Crystal record: CrPt4Ni3 (I4/mmm)

The starting structure is a calculated one from the Alexandria database (agm005982117).

Method
The geometry is from PBEsol (VASP, 500 eV cutoff) under symmetry constraints. Single-point runs followed with the hybrid HSE06 (our DFT code).

Computing times, on virtual CPUs of a shared AMD EPYC server
Method | k-points | One run
PBEsol (VASP) | 10×10×10 | not given
TM (VASP) | 10×10×10 | not given
r2SCAN (our DFT code) | 10×10×10 | 1.8 min on 1 CPU
HSE06 (our DFT code) | 8×8×8 | 55 s on 16 CPUs
HISS (our DFT code) | 8×8×8 | 88 s on 16 CPUs
PBEsol+DMFT (w2dynamics) | 10×10×10 | not given
One run is the wall time to compute the 8-atom cell from scratch, at fixed geometry with those k-points, plus any analysis of its bands, orbitals and charges, which differs between methods. DMFT's k-points and times are for primitive cells, which can have fewer atoms, and one run covers its bands and all the iterations of its loop.

The anisotropy is the energy with the spins across an axis, as a mean over such directions, less that with them along it. Here that axis is the crystal's main axis of symmetry. It is the spin-orbit part alone, with no dipolar or shape energy, for a perfectly ordered crystal at 0 K, from the magnetic force theorem on a finer k-mesh than the one listed (in the first method, 17×17×17). In tests on 17 metals, PBEsol gave the measured sign for 16, but came within a factor of two for only 10. HSE06 tends to make a metal's bands too wide and its moments too large, so a GGA is often nearer to measurement. Bulk CrPt4Ni3 was computed with parallel spins. At its relaxed geometry under PBEsol, the lower of two antiparallel starts ends within 15 meV per magnetic atom, so the true order is left open.

Structure
data_CrPt4Ni3
_symmetry_space_group_name_H-M 'I4/mmm'
_symmetry_Int_Tables_number 139
_cell_length_a 3.787
_cell_length_b 3.787
_cell_length_c 14.469
_cell_angle_alpha 90
_cell_angle_beta 90
_cell_angle_gamma 90
loop_
_atom_site_label
_atom_site_fract_x
_atom_site_fract_y
_atom_site_fract_z
Cr1 0 0 0
Ni1 0 0 0.5
Ni2 0 0 0.2517
Pt1 0 0.5 0.1245

Stability
At 0 K, PBEsol in our DFT code finds no imaginary vibration at the zone centre.

Properties
Method | Formation energy (eV/atom) | Spin moment per atom (μB) | Volume per atom (Å³) | Magnetocrystalline anisotropy (positive for an easy axis), in meV/atom
PBEsol | −0.153 | 0.47 | 12.97 | −0.292
HSE06 | n/a | 0.90 | n/a | n/a

It has no band gap in PBEsol, and the states at the Fermi level are mainly Ni d and Pt d. It has none in HSE06 or HISS either. LDA in our DFT code disagrees on the magnetocrystalline anisotropy (positive for an easy axis), giving −0.056 meV/atom. Dynamical mean-field theory (PBEsol+DMFT in w2dynamics; U = 4.5 eV and J = 0.7 eV on Cr d; U = 8.5 eV and J = 0.93 eV on Ni d) describes the paramagnet at 600 K. Such results depend on U and J. The paramagnet is a metal whose carriers scatter off the localised d electrons of Cr, so no mass enhancement is given. It has unscreened d moments of up to 2.7 μB.